Relaxed structures from a DFT study of B on O's site in MgAl2O4 (Fd-3m)

They can include metastable forms and reference structures, such as a clean host or a free molecule. Learned potentials proposed many of the starting structures, and made any amorphous part.

A periodic cell (Al52BMg26O103, charge +5), relaxed in r2SCAN:
182
Lattice="12.1271 4.0424 0 4.0424 0 12.1271 0 -12.1271 4.0424" pbc="T T T"
Mg 9.106 1.007 1.013
O 1.905 -2.108 1.888
O 10.015 -2.148 1.932
O 4.184 0.129 1.937
O 12.228 0.144 1.87
Al 2.019 -3.986 1.973
Al 8.089 -2.023 2.026
Al 6.132 -0.048 2.015
O 3.917 -4.13 2.118
O 6.184 -1.922 2.129
O 8.013 -0.129 2.129
Al 12.116 2.016 2.066
O 10.216 2.146 2.135
Mg 7.026 -5.025 3.018
Mg 3.018 -0.99 3.02
Mg 11.103 -0.958 3
B 1.385 -9.597 3.567
O 6.113 -8.227 3.91
O 3.877 -5.956 3.916
O 2.124 -4.032 3.906
O 7.972 -1.908 3.931
O 6.192 -0.101 3.913
O 12.016 2.152 3.948
Al 8.021 -8.11 4.032
O 12.246 -5.944 3.959
Al 2.021 -5.814 3.989
O 10.148 -4.192 3.963
Al 4.059 -3.971 4.023
Al 6.071 -2.002 4.046
Al 8.098 -0.001 4.041
O 10.168 -7.917 4.144
O 8.113 -6.213 4.133
Al 9.906 -6.058 4.06
Al 11.903 -3.889 4.072
O 12.295 -2.13 4.103
Al 10.109 2.029 4.054
O 4.225 -10.28 4.235
O 1.972 -8.528 4.202
O 5.937 -3.915 4.153
O 4.159 -2.081 4.153
O 10.007 0.117 4.157
O 1.933 0.151 4.172
O 8.217 1.91 4.152
Mg 0.335 -11.911 4.446
Mg 5.032 -7.06 5.037
Mg 5.03 0.977 4.991
Mg 9.018 -3.01 5.092
Mg 13.131 1.078 5.083
O 1.942 -6.162 5.837
O 8.216 -7.981 5.904
O 9.978 -6.153 5.921
O 4.137 -3.905 5.933
O 12.273 -3.936 5.888
O 6.089 -10.226 5.957
O 5.953 -2.11 5.967
Al 10.1 0.005 6.048
O 8.188 0.117 5.959
O 9.993 1.914 5.961
Al 8.103 2.022 6.03
Al 4.309 -10.144 6.075
O 3.827 -8.31 6.089
Al 10.095 -8.078 6.111
Al 2.009 -7.928 6.074
Al 8.039 -6.069 6.08
Al 6.045 -4.031 6.061
Al 4.059 -2.001 6.063
Al 12.104 -1.967 6.065
O 10.237 -1.93 6.128
O 12.034 -0.114 6.142
Al 14.149 4.037 6.12
O 12.011 -8.175 6.23
O 6.138 -5.968 6.16
O 7.943 -4.177 6.167
O 2.15 -1.88 6.194
O 3.949 -0.073 6.211
Mg 7.152 -9.075 7.091
Mg 11.121 -5.068 7.069
Mg 3.041 -5.016 7.05
Mg 7.062 -0.983 7.094
O 3.836 -10.038 7.873
O 2.067 -8.299 7.864
O 12.045 -1.938 7.926
O 10.227 -0.141 7.937
O 10.208 -8.172 7.992
O 7.945 -5.981 7.961
O 6.149 -4.172 7.961
O 3.95 -1.887 8.007
Al 4.032 -8.097 8.058
Al 12.129 -8.069 8.099
O 5.908 -8.005 8.131
O 4.092 -6.222 8.139
Al 6.034 -6.067 8.055
Al 8.07 -4.051 8.074
Al 10.102 -2.04 8.062
Al 4.051 -0.021 8.088
Al 12.12 -0.008 8.064
Al 14.135 1.998 8.068
O 12.284 -6.155 8.195
O 9.993 -3.94 8.166
O 8.188 -2.126 8.177
O 14.024 0.092 8.16
O 12.216 1.907 8.16
Al 2.01 -10.128 8.317
O 5.965 0.212 8.295
Mg 9.114 0.98 9.034
Mg 9.079 -7.057 9.105
Mg 5.062 -3.054 9.091
Mg 13.12 -3.049 9.086
O 4.116 -8.014 9.936
O 13.976 1.848 9.932
Al 6.045 -8.078 10.05
O 12.256 -7.956 10.008
O 5.91 -6.194 9.955
O 8.186 -3.933 9.971
O 10.001 -2.135 9.967
O 12.207 0.085 9.964
O 6.149 -10.002 10.131
O 14.05 -6.167 10.099
Al 4.015 -6.072 10.085
Al 12.092 -6.059 10.144
Al 10.1 -4.041 10.085
Al 8.109 -2.034 10.085
Al 6.112 -0.065 10.142
Al 14.117 -0.041 10.076
O 4.171 0.172 10.123
Al 12.093 1.992 10.055
O 7.94 -8.198 10.191
O 10.213 -5.945 10.2
O 3.912 -4.153 10.198
O 12.026 -4.16 10.21
O 6.18 -1.911 10.207
O 14.248 -1.939 10.201
O 7.976 -0.07 10.227
O 10.173 2.137 10.2
Mg 15.025 2.93 10.975
Mg 3.048 -9.057 11.148
Mg 11.107 -9.081 11.097
Mg 7.039 -5.044 11.066
Mg 11.129 -1.049 11.106
Al 6.068 -10.084 11.939
O 7.93 -9.985 12.026
O 6.128 -8.219 11.998
O 3.924 -5.97 12.001
O 11.998 -5.939 12.024
O 10.213 -4.137 11.995
O 7.989 -1.912 12.004
O 6.199 -0.106 12.034
O 14.26 -0.104 11.998
O 12.049 2.134 11.982
O 14.286 -8.181 12.078
Al 8.078 -8.047 12.075
Al 10.084 -6.033 12.105
Al 4.023 -4.045 12.098
Al 12.11 -4.034 12.119
Al 6.103 -2.039 12.121
Al 14.147 -2.022 12.125
Al 10.184 1.966 12.106
O 9.992 -7.951 12.201
O 8.167 -6.14 12.196
O 5.921 -3.909 12.202
O 12.258 -2.141 12.243
O 4.15 -1.966 12.228
Al 8.12 -0.035 12.152
O 10.035 0.084 12.243
O 4.199 -10.19 12.274
O 14.048 -3.949 12.267
Mg 5.04 -7.069 13.137
Mg 13.083 -7.071 13.122
Mg 9.111 -3.03 13.126
O 8.214 -7.89 13.949
Al 3.87 -10.108 14.033
O 9.986 -6.147 14.017
O 12.227 -3.936 14.045
Al 10.131 -8.046 14.092
Al 8.082 -6.015 14.103
Al 14.079 -4.017 14.133
O 3.916 -8.222 14.33
O 12.016 -8.203 14.262
O 14.22 -5.96 14.311
O 6.143 -5.929 14.266
O 5.928 -10.081 14.502
Mg 7.569 -9.106 15.123

A periodic cell (Al52BMg26O103, charge +4, atomic moments summing to 0.3 μB), relaxed in r2SCAN:
182
Lattice="12.1271 4.0424 0 4.0424 0 12.1271 0 -12.1271 4.0424" pbc="T T T"
Mg 9.093 1.005 1.015
O 1.903 -2.118 1.898
O 10.006 -2.142 1.931
O 4.178 0.102 1.927
O 12.227 0.14 1.882
Al 2.017 -4 1.989
Al 8.078 -2.015 2.026
Al 6.101 -0.029 2.023
O 3.918 -4.133 2.121
O 6.179 -1.92 2.132
O 7.993 -0.12 2.133
Al 12.11 2.011 2.071
O 10.204 2.135 2.138
Mg 7.027 -5.023 3.021
Mg 3.013 -0.991 3.023
Mg 11.099 -0.96 3.006
B 1.384 -9.552 3.528
O 6.113 -8.221 3.909
O 3.894 -5.96 3.911
O 12.251 -5.925 3.931
O 2.124 -4.066 3.92
O 7.97 -1.91 3.933
O 6.186 -0.106 3.923
Al 8.021 -8.11 4.036
Al 2.029 -5.865 4.006
O 10.15 -4.192 3.956
Al 4.054 -3.986 4.031
Al 6.063 -2.003 4.047
Al 8.088 -0.001 4.044
O 12.007 2.136 3.955
O 1.92 -8.414 4.089
O 10.149 -7.916 4.148
O 8.111 -6.211 4.138
Al 9.904 -6.057 4.06
Al 11.915 -3.884 4.068
O 12.285 -2.124 4.1
Al 10.101 2.023 4.055
O 4.205 -10.283 4.21
O 5.936 -3.916 4.157
O 4.152 -2.094 4.156
O 1.919 0.125 4.174
O 9.998 0.112 4.158
O 8.206 1.911 4.151
Mg 0.417 -11.829 4.536
Mg 5.035 0.989 4.999
Mg 5.036 -7.058 5.051
Mg 9.028 -3.006 5.09
Mg 13.138 1.069 5.083
O 1.941 -6.238 5.842
O 8.204 -7.985 5.912
O 9.971 -6.158 5.922
O 4.132 -3.917 5.942
O 12.241 -3.937 5.886
O 6.012 -10.225 5.959
O 5.948 -2.117 5.97
Al 10.106 -0.002 6.049
O 8.188 0.114 5.962
O 9.992 1.909 5.963
Al 8.102 2.02 6.033
Al 4.165 -10.145 6.076
O 3.868 -8.263 6.109
Al 2.002 -8.079 6.1
Al 10.085 -8.088 6.114
Al 8.036 -6.068 6.086
Al 6.045 -4.035 6.066
Al 4.051 -2.006 6.063
Al 12.128 -1.993 6.071
O 10.243 -1.927 6.133
O 12.044 -0.125 6.147
O 11.988 -8.195 6.248
O 6.144 -5.962 6.166
O 7.95 -4.173 6.162
O 2.149 -1.877 6.195
O 3.955 -0.077 6.207
Mg 3.023 -5.056 7.042
Mg 7.109 -9.092 7.083
Mg 11.121 -5.073 7.065
Mg 7.06 -0.987 7.093
O 3.884 -10.01 7.924
O 2.101 -8.231 7.939
O 12.045 -1.933 7.937
O 10.232 -0.136 7.94
O 10.194 -8.185 7.997
O 7.955 -5.974 7.965
O 6.16 -4.164 7.965
O 3.95 -1.884 8.007
Al 4.035 -8.086 8.07
Al 12.122 -8.075 8.11
Al 6.04 -6.06 8.066
Al 8.076 -4.049 8.072
Al 10.109 -2.037 8.062
Al 4.048 -0.017 8.081
Al 12.128 -0.009 8.066
Al 14.138 2.007 8.069
Al 2.005 -10.125 8.176
O 5.927 -7.984 8.152
O 4.115 -6.196 8.165
O 12.251 -6.163 8.203
O 9.995 -3.937 8.164
O 8.193 -2.126 8.174
O 14.032 0.094 8.165
O 12.221 1.908 8.169
O 5.966 0.214 8.289
Mg 9.117 0.981 9.041
Mg 9.083 -7.056 9.108
Mg 5.055 -3.06 9.085
Mg 13.127 -3.034 9.102
O 13.987 1.866 9.944
O 4.14 -7.991 9.964
O 12.251 -7.96 10.011
O 5.928 -6.177 9.972
O 14.049 -6.164 10.028
O 8.193 -3.93 9.97
O 10.002 -2.133 9.968
O 12.215 0.093 9.971
O 6.159 -9.996 10.143
Al 6.052 -8.065 10.058
Al 14.151 -8.072 10.136
Al 4.025 -6.065 10.095
Al 12.112 -6.054 10.121
Al 10.106 -4.041 10.083
Al 8.109 -2.034 10.082
Al 6.107 -0.071 10.137
Al 14.126 -0.028 10.083
O 4.17 0.178 10.101
Al 12.097 1.996 10.069
O 7.95 -8.198 10.2
O 10.217 -5.942 10.203
O 3.917 -4.145 10.214
O 12.022 -4.15 10.212
O 6.177 -1.921 10.199
O 14.252 -1.922 10.213
O 7.976 -0.081 10.217
O 10.179 2.139 10.201
Mg 15.051 2.946 10.999
Mg 3.028 -9.064 11.107
Mg 11.112 -9.086 11.096
Mg 7.052 -5.034 11.076
Mg 11.128 -1.042 11.107
Al 6.071 -10.077 11.947
O 7.936 -9.985 12.03
O 6.141 -8.215 12.01
O 3.924 -5.955 12.013
O 12.008 -5.934 12.014
O 10.215 -4.134 11.996
O 7.989 -1.922 11.998
O 6.204 -0.128 12.018
O 14.258 -0.096 12.007
O 12.031 2.136 11.997
O 14.286 -8.17 12.066
Al 8.086 -8.046 12.077
Al 10.096 -6.034 12.101
Al 4.024 -4.037 12.109
Al 12.112 -4.032 12.115
Al 6.1 -2.046 12.123
Al 14.148 -2.016 12.127
Al 8.117 -0.037 12.148
Al 10.154 1.973 12.125
O 10.002 -7.952 12.202
O 8.178 -6.138 12.197
O 5.926 -3.912 12.213
O 12.255 -2.136 12.245
O 4.155 -1.981 12.239
O 10.028 0.084 12.24
O 4.194 -10.183 12.261
O 14.046 -3.947 12.259
Mg 5.038 -7.066 13.133
Mg 13.079 -7.075 13.114
Mg 9.11 -3.028 13.13
O 8.227 -7.888 13.946
Al 3.857 -10.108 14.02
O 9.995 -6.146 14.014
O 12.226 -3.933 14.043
Al 10.134 -8.048 14.096
Al 8.088 -6.015 14.103
Al 14.079 -4.013 14.128
O 3.897 -8.218 14.306
O 12.017 -8.2 14.266
O 14.209 -5.964 14.308
O 6.149 -5.939 14.267
O 5.939 -10.082 14.487
Mg 7.561 -9.073 15.134

A periodic cell (Al24BMg12O47, charge -3), relaxed in r2SCAN:
84
Lattice="-8.0847 -4.0424 4.0424 -4.0424 4.0424 8.0847 -4.0424 8.0847 -4.0424" pbc="T T T"
Al -2.031 4.049 -2.014
Al -4.039 6.052 -1.999
Al -6.093 8.028 -1.979
O -5.933 6.137 -1.898
O -9.986 3.848 -0.168
O -4.139 6.151 -0.076
O -5.95 7.935 -0.081
Al -2.042 1.997 -0.006
Al -8.055 4.023 0.013
O -7.819 5.87 0.012
Al -6.019 6.019 0.003
O -3.927 1.877 0.134
O -6.068 4.111 0.091
Mg -11.267 4.892 0.885
Mg -7.034 9.105 0.992
Mg -7.063 1.021 1.087
O -10.208 1.928 1.931
O -2.128 1.876 1.923
O -7.819 4.048 1.861
O -6.152 5.933 1.915
O -3.951 0.062 1.978
Al -6.001 4.038 1.989
B -10.103 6.089 1.967
Al -8.136 6.065 2.021
Al -10.122 8.048 2.047
O -8.233 -0.122 2.114
Al -4.027 1.979 2.058
O -5.893 2.158 2.111
O -4.097 3.929 2.143
O -12.309 3.859 2.161
O -8.081 8.111 2.207
Mg -9.206 3.288 2.925
Mg -5.096 7.041 3.082
Mg -5.25 -1.2 3.412
O -8.289 -1.935 3.86
O -10.031 -0.119 3.92
O -4.143 2.132 3.944
O -5.917 3.945 3.932
Al -10.127 6.054 3.949
Al -8.118 0.045 4.033
O -6.287 0.28 4
Al -6.119 2.072 4.015
Al -4.003 4.011 4.042
O -9.954 8.106 4.042
O -8.058 2.06 4.103
Al -12.129 4.031 4.082
O -8.101 6.232 4.051
Al -8.088 8.095 4.058
O -6.149 8.212 4.194
O -7.949 10.031 4.192
O -10.273 4.065 4.302
O -12.111 5.893 4.288
Mg -11.068 1.027 5.077
Mg -7.084 5.005 5.064
Mg -11.15 9.113 5.118
O -8.12 0.264 5.885
O -6.22 1.935 5.927
Al -8.13 2.073 6.031
O -12.053 4.116 6.05
O -3.936 4.109 5.958
O -10.229 5.933 5.984
O -7.949 8.215 5.99
Al -10.148 4.047 6.129
Al -12.127 6.026 6.106
Al -14.125 8.03 6.057
O -10.034 2.155 6.25
O -8.214 3.946 6.233
O -14.031 6.137 6.192
O -5.992 6.156 6.157
O -12.224 7.932 6.186
Mg -8.877 -1.115 6.974
Mg -9.056 7.032 7.037
Mg -5.07 2.961 7.074
O -8.205 2.13 8.003
O -10.008 3.927 8.04
O -12.212 6.14 7.995
Al -10.091 1.994 8.128
Al -14.135 6.045 8.095
O -10.171 0.063 8.192
O -12.011 1.878 8.218
Al -8.105 4.01 8.154
O -6.185 4.11 8.209
O -10.227 1.871 10.026
Al -12.154 1.998 10.106

A periodic cell (Al24BMg12O47, charge +5), relaxed in r2SCAN:
84
Lattice="-8.0847 -4.0424 4.0424 -4.0424 4.0424 8.0847 -4.0424 8.0847 -4.0424" pbc="T T T"
Al -4.127 6.133 -1.929
O -6.01 6.173 -1.857
O -10.021 3.959 -0.175
O -4.208 6.214 -0.055
O -6.025 7.986 -0.052
Al -2.037 2.043 -0.001
Al -8.166 4.113 -0.042
Al -6.104 6.098 0.033
O -3.936 1.911 0.108
O -6.288 4.172 0.234
O -8.043 5.957 0.254
Mg -11.597 4.675 0.592
Mg -7.133 9.14 1.006
O -3.955 0.123 1.903
O -2.112 1.92 1.907
Al -3.975 2.016 2.012
Al -5.828 4.086 2.029
O -6.173 5.929 1.998
Al -2.086 0.025 2.059
O -8.226 0.077 2.083
O -6.127 2.199 2.104
O -4.061 3.915 2.091
O -8.594 4.255 2.106
Al -7.939 6.137 2.097
O -8.287 7.963 2.148
O -10.19 2.489 2.16
O -12.322 3.985 2.195
Mg -8.205 2.158 2.269
B -9.737 3.702 2.738
Mg -5.06 -1.006 3.053
Mg -5.02 7.125 3.07
O -8.191 -1.841 3.852
O -9.994 -0.102 3.88
O -4.18 2.149 3.891
O -5.93 3.969 3.872
O -10.234 4.263 3.892
O -8.301 6.218 3.915
O -10.035 7.973 3.886
Al -6.046 2.066 4.037
Al -4 4.056 4.038
Al -8.068 -0.005 4.077
O -7.954 1.911 4.138
Al -12.243 4.092 4.074
Al -8.11 8.17 4.085
O -6.148 0.122 4.192
O -11.97 5.992 4.182
O -6.194 8.298 4.224
O -7.962 10.113 4.228
Al -10.128 6.179 4.302
Mg -11.066 1.048 5.002
Mg -7.087 5.033 4.997
Mg -11.157 9.128 5.056
O -6.181 2.022 5.914
O -7.923 0.098 5.956
Al -8.108 2.071 6.008
O -11.957 4.175 5.952
O -3.906 4.155 5.973
O -7.945 8.294 5.998
Al -6.086 0.257 6.059
O -9.976 2.142 6.125
Al -10.069 4.003 6.13
O -8.2 3.961 6.122
O -10.204 5.943 6.066
Al -12.141 6.074 6.089
O -5.936 6.139 6.122
Al -6.092 7.925 6.073
O -14.015 6.149 6.175
O -12.211 7.958 6.2
Mg -5.098 3.06 7.028
Mg -9.075 -1.007 7.059
Mg -9.094 7.153 7.166
O -8.139 2.128 7.911
O -9.904 3.85 7.933
Al -14.182 6.126 8.007
Al -10.049 1.987 8.056
Al -8.031 4.029 8.057
O -10.19 0.103 8.188
O -11.985 1.927 8.18
O -6.105 4.182 8.214
O -12.282 6.221 8.177
Mg -10.94 4.932 8.919
O -10.189 1.932 9.969
Al -10.089 0.025 10.054
Al -12.094 2.025 10.054

A periodic cell (Al24BMg12O47, charge +5), relaxed in HSE06:
84
Lattice="-8.0847 -4.0424 4.0424 -4.0424 4.0424 8.0847 -4.0424 8.0847 -4.0424" pbc="T T T"
Al -4.075 6.037 -1.948
O -5.986 6.177 -1.857
Al -6.006 8.117 -1.947
O -4.136 6.173 -0.074
O -5.973 7.967 -0.056
O -9.972 3.904 -0.011
O -3.959 1.888 0.15
Al -2.166 2.039 0.056
Al -8.05 4.011 0.113
Al -5.988 6.042 0.056
O -6.127 4.149 0.207
O -7.897 5.898 0.271
Mg -11.768 4.311 0.471
Mg -7.042 0.996 1.084
Mg -7.052 9.082 1.093
O -3.829 0.164 1.872
O -2.095 1.958 1.938
O -10.252 1.868 1.954
O -7.91 4.177 2.021
O -6.033 5.962 1.992
Al -4.002 2.038 2.087
Al -5.983 4.057 2.06
Al -7.817 6.042 2.1
O -8.304 7.884 2.113
O -8.225 -0.134 2.211
O -5.913 2.125 2.215
O -12.227 3.921 2.232
O -4.091 3.921 2.226
Mg -9.15 3.078 3.015
Mg -4.543 -1.003 3.078
Mg -4.978 7.12 3.1
B -6.697 -1.492 3.584
O -8.305 6.159 3.885
O -10.072 7.886 3.856
O -7.963 -1.881 3.971
O -10.066 -0.143 3.968
O -4.156 2.131 4.024
Al -6.06 2.243 4.027
O -5.89 4.037 4.014
Al -8.309 0.163 4.083
O -7.93 1.926 4.126
Al -3.971 4.044 4.1
Al -12.111 4.055 4.099
Al -8.12 8.097 4.053
O -6.124 -0.424 4.227
O -10.19 4.2 4.207
O -11.977 5.975 4.22
O -6.233 8.163 4.165
O -8.015 10.079 4.161
Al -10.124 6.052 4.316
Mg -11.162 1.021 5.101
Mg -7.144 5.094 5.064
Mg -11.105 9.049 5.103
O -6.183 1.872 5.839
O -7.963 0.116 5.919
O -8.046 8.18 5.931
O -11.981 4.16 6.001
Al -6.096 0.113 6.096
Al -8.094 2.058 6.07
Al -10.104 4.042 6.119
O -3.89 4.217 6.101
O -10.202 5.951 6.097
Al -6.144 8.091 6.071
O -9.962 2.119 6.156
O -8.161 3.925 6.221
Al -12.126 6.049 6.166
O -14.025 6.156 6.247
O -5.996 6.175 6.238
Al -14.089 8.017 6.179
O -12.224 7.985 6.28
Mg -5.159 2.973 6.959
Mg -9.064 -0.996 7.145
Mg -9.095 7.1 7.162
Al -10.055 2.021 7.984
O -8.149 2.127 7.998
O -9.979 3.874 8.039
Al -8.094 4.043 8.112
O -12.23 6.146 8.065
O -5.95 4.226 8.229
Al -14.115 6.025 8.151
O -11.921 1.931 8.265
O -10.15 0.195 8.352
Al -12.295 2.026 10.018
O -10.209 2.043 10.507

A periodic cell (Al24BMg12O47, charge +4, net moment 1 μB), relaxed in HSE06:
84
Lattice="-8.0847 -4.0424 4.0424 -4.0424 4.0424 8.0847 -4.0424 8.0847 -4.0424" pbc="T T T"
Al -2.09 4.058 -2.006
Al -4.074 6.04 -1.935
Al -6.011 8.112 -1.95
O -5.992 6.183 -1.845
O -4.153 6.173 -0.055
O -5.987 7.969 -0.055
Al -2.168 2.039 0.05
O -9.961 3.895 -0.024
O -3.964 1.895 0.137
Al -8.051 4.012 0.107
Al -6.01 6.043 0.079
O -6.131 4.142 0.204
O -7.91 5.896 0.252
Mg -11.703 4.367 0.54
Mg -7.042 0.999 1.08
Mg -7.05 9.084 1.102
O -3.833 0.171 1.862
O -2.101 1.958 1.929
O -10.239 1.879 1.969
O -7.915 4.154 2.013
O -6.098 5.956 2
Al -4.011 2.046 2.078
Al -6.011 4.063 2.072
Al -7.946 6.041 2.104
O -8.259 7.926 2.142
Al -10.137 8.049 2.085
O -8.227 -0.132 2.2
O -5.912 2.121 2.219
O -4.102 3.929 2.222
O -12.244 3.912 2.251
Mg -9.146 3.085 3.024
Mg -4.544 -0.988 3.075
Mg -5.015 7.11 3.087
B -6.692 -1.457 3.556
O -8.254 6.179 3.94
O -10.03 7.954 3.933
O -7.949 -1.868 3.954
O -10.051 -0.143 3.971
O -4.139 2.127 4.013
Al -6.047 2.196 4.049
O -5.889 4.006 4.026
O -6.157 -0.328 4.127
Al -8.287 0.167 4.087
O -7.928 1.932 4.132
Al -3.977 4.037 4.098
Al -12.119 4.055 4.111
Al -8.114 8.098 4.07
O -10.204 4.175 4.209
O -12.009 5.968 4.23
Al -10.127 6.055 4.182
O -6.215 8.179 4.186
O -7.988 10.095 4.193
Mg -11.155 1.02 5.098
Mg -7.13 5.083 5.072
Mg -11.105 9.063 5.116
O -7.985 0.117 5.923
O -6.167 1.806 5.858
O -11.988 4.151 6.009
O -10.2 5.948 6.034
O -8.021 8.196 5.962
Al -8.068 2.033 6.078
Al -10.099 4.054 6.094
O -3.891 4.211 6.087
Al -12.108 6.051 6.147
O -9.955 2.12 6.154
O -8.148 3.911 6.222
O -14.02 6.156 6.246
O -5.99 6.173 6.243
Al -14.088 8.011 6.174
O -12.225 7.988 6.273
Mg -5.14 2.94 6.978
Mg -9.061 -1.005 7.136
Mg -9.115 7.093 7.127
Al -10.06 2.026 7.972
O -8.158 2.13 8.01
O -9.978 3.884 8.028
Al -8.092 4.044 8.103
O -12.217 6.148 8.053
O -5.955 4.223 8.225
Al -14.108 6.029 8.153
O -10.154 0.196 8.343
O -11.93 1.933 8.258
Al -12.294 2.021 10.014
O -10.203 2.041 10.494

A periodic cell (Al24BMg12O47, charge +3), relaxed in HSE06:
84
Lattice="-8.0847 -4.0424 4.0424 -4.0424 4.0424 8.0847 -4.0424 8.0847 -4.0424" pbc="T T T"
Al -4.081 6.051 -2.047
O -5.98 6.161 -1.896
O -10.018 3.928 -0.144
Al -8.143 4.053 -0.062
O -4.145 6.183 -0.126
O -5.972 7.968 -0.094
Al -2.033 2.052 0.007
Al -6.059 6.062 -0.025
O -3.94 1.94 0.135
O -6.265 4.141 0.205
O -7.998 5.949 0.158
Mg -11.191 5.028 0.939
Mg -7.067 1.03 1.031
Mg -7.09 9.139 0.979
O -10.284 1.859 1.845
O -3.936 0.131 1.93
O -2.124 1.923 1.923
O -6.162 5.938 1.925
Al -2.046 0.015 2.012
Al -4.017 2.03 2.035
Al -5.913 4.057 2.044
Al -7.938 6.234 1.979
O -8.204 -0.068 2.144
O -5.98 2.187 2.146
O -12.274 3.928 2.111
O -4.103 3.951 2.137
O -8.366 4.211 2.062
O -8.267 7.999 2.098
B -9.502 4.826 2.632
Mg -5.057 -0.992 3.035
Mg -9.084 2.616 3.037
Mg -4.995 7.101 3.015
O -10.069 4.205 3.762
O -8.201 -1.884 3.929
O -9.986 -0.069 3.926
O -4.165 2.171 3.93
O -5.96 3.985 3.903
O -8.255 6.204 3.876
O -10.031 8.001 3.862
Al -6.045 2.076 4.038
Al -12.189 4.052 3.986
Al -8.086 8.131 4.043
Al -8.064 -0.02 4.066
Al -4.021 4.076 4.057
O -11.971 5.949 4.132
O -6.203 8.173 4.1
O -8.009 9.997 4.12
O -6.146 0.108 4.203
O -7.911 1.877 4.219
Al -10.151 6.238 4.192
Mg -7.082 5.084 5.047
Mg -11.151 9.141 5.039
Mg -11.098 1.031 5.062
O -11.924 4.141 5.865
O -3.925 4.184 5.943
O -8.029 8.172 5.926
O -7.926 0.107 5.984
O -6.17 2.027 5.959
O -10.204 5.938 5.967
Al -6.089 8.052 6.041
Al -6.074 0.236 6.055
Al -8.091 2.075 6.084
Al -12.154 6.061 6.07
O -14.025 6.161 6.15
O -9.983 2.186 6.151
O -8.227 3.985 6.169
Al -10.086 4.057 6.216
O -5.955 6.189 6.174
O -12.223 7.968 6.156
Mg -9.094 -0.993 7.073
Mg -5.045 3.115 7.085
Mg -9.114 7.102 7.135
O -8.199 2.171 7.964
O -9.992 3.951 8.026
Al -14.177 6.051 8.049
O -12.255 6.183 7.985
Al -10.094 2.03 8.112
Al -8.072 4.076 8.109
O -10.2 0.131 8.194
O -11.994 1.94 8.19
O -6.186 4.184 8.205
O -10.206 1.923 10.006
Al -10.118 0.015 10.083
Al -12.122 2.052 10.097

A periodic cell (Al24BMg12O47, charge +2, net moment 1 μB), relaxed in HSE06:
84
Lattice="-8.0847 -4.0424 4.0424 -4.0424 4.0424 8.0847 -4.0424 8.0847 -4.0424" pbc="T T T"
Al -4.078 6.056 -2.025
O -5.996 6.15 -1.887
O -10.022 3.907 -0.199
O -4.152 6.191 -0.112
O -5.971 7.974 -0.091
Al -2.033 2.047 0.01
Al -8.152 4.07 -0.032
Al -6.078 6.074 -0.003
O -3.946 1.936 0.128
O -6.261 4.146 0.205
O -7.994 5.965 0.169
Mg -11.231 4.94 0.899
Mg -7.073 1.031 1.023
Mg -7.093 9.12 0.987
O -3.953 0.125 1.925
O -10.261 1.878 1.869
O -2.137 1.919 1.922
O -6.169 5.948 1.938
Al -2.065 0.001 2.023
Al -4.03 2.03 2.031
Al -5.95 4.068 2.048
O -8.327 4.258 2.027
O -8.19 -0.079 2.147
O -5.985 2.184 2.143
O -12.329 3.907 2.107
O -4.121 3.949 2.135
Al -7.984 6.185 2.063
O -8.25 7.994 2.119
B -9.67 4.865 2.46
Mg -5.06 -1.01 3.048
Mg -9.086 2.741 3.044
Mg -5.003 7.113 3.012
O -10.103 4.258 3.803
O -8.202 -1.894 3.928
O -9.982 -0.08 3.94
O -4.166 2.161 3.93
O -5.961 3.972 3.914
O -10.01 7.994 3.88
Al -6.051 2.062 4.037
Al -12.162 4.069 3.978
O -8.148 6.271 3.981
Al -8.065 -0.022 4.065
Al -4.027 4.07 4.05
O -11.961 5.964 4.135
Al -10.066 6.185 4.146
Al -8.062 8.131 4.067
O -6.17 8.203 4.123
O -7.996 10.006 4.134
O -6.149 0.112 4.202
O -7.927 1.881 4.203
Mg -11.142 9.12 5.036
Mg -11.107 1.03 5.057
Mg -7.061 5.082 5.068
O -11.924 4.146 5.869
O -3.93 4.174 5.938
O -7.927 0.112 5.981
O -6.173 1.994 5.956
O -10.191 5.947 5.96
O -8.007 8.203 5.959
Al -6.06 0.183 6.069
Al -8.092 2.062 6.079
O -9.986 2.184 6.144
Al -12.132 6.074 6.051
O -14.016 6.151 6.134
Al -6.072 8.073 6.057
O -8.215 3.973 6.168
Al -10.081 4.068 6.18
O -5.944 6.195 6.185
O -12.22 7.974 6.159
Mg -9.081 -1.01 7.069
Mg -5.051 3.092 7.079
Mg -9.117 7.112 7.126
O -8.2 2.161 7.964
O -9.995 3.949 8.009
O -12.242 6.191 7.977
Al -10.099 2.031 8.099
Al -8.08 4.069 8.101
Al -14.155 6.056 8.052
O -10.204 0.126 8.177
O -12.001 1.936 8.184
O -6.192 4.174 8.2
O -10.208 1.92 9.993
Al -10.106 0.002 10.065
Al -12.119 2.047 10.096
